In3GaTe4 (R-3m)

The starting structure is that of InTe (Fm-3m), with 1/4 of the In replaced by Ga in one ordered arrangement.

How was it computed?
r2SCAN: meta-GGA DFT (our DFT code), gave the structure
PBEsol: plane-wave DFT (our DFT code), relaxed for itself
PET-MAD-S 1.6: machine-learned potential, relaxed for itself

Computing times, on virtual CPUs of a shared AMD EPYC server
Method | k-points | One run
r2SCAN (our DFT code) | 10×10×10 | 89 s on 2 CPUs
r2SCAN (VASP) | 10×10×10 | not given
PBEsol (our DFT code) | 10×10×10 | 87 s on 1 CPU
HSE06 (our DFT code) | 10×10×10 | 56 s on 16 CPUs
HISS (our DFT code) | 10×10×10 | 64 s on 16 CPUs
PET-MAD-S 1.6 | n/a | under 1 s on 1 CPU
One run is the wall time to compute the 8-atom cell from scratch, at fixed geometry with those k-points, plus any analysis of its bands, orbitals and charges, which differs between methods.

The density of states is a broadened average over interpolated bands, and can be 20% or more from the value at the Fermi level itself.

Where are the atoms?
The crystal is trigonal (R-3m). Its primitive cell in JSON:
{"lattice_angstrom": [[2.1771, 3.7708, 0.0], [-2.1771, 3.7708, 0.0], [0.0, -2.5139, 14.181]], "species": ["Ga", "In", "In", "In", "Te", "Te", "Te", "Te"], "fractional": [[0.5, 0.5, 0.5], [0.0, 0.0, 0.0], [0.7528, 0.7528, 0.2584], [0.2472, 0.2472, 0.7416], [0.3752, 0.3752, 0.1257], [0.1264, 0.1264, 0.3791], [0.8736, 0.8736, 0.6209], [0.6248, 0.6248, 0.8743]]}

What does the calculation predict?
Property | r2SCAN | PBEsol | PET-MAD-S 1.6
Formation energy (eV/atom) | −0.346 | −0.269 | −0.361
Volume per atom (Å³) | 29.10 | 28.02 | 29.04
Bulk modulus (GPa) | n/a | 49 | 39
Density of states at E_F (states/eV per atom) | 0.38 | 0.40 | n/a
Shear modulus (GPa) | n/a | 18 | 18

It has no band gap in r2SCAN, and the states at the Fermi level are mainly Te p and In s. It has none in HSE06 or HISS either.

What is known of its stability?
At 0 K, PBEsol finds no imaginary vibration at the zone centre.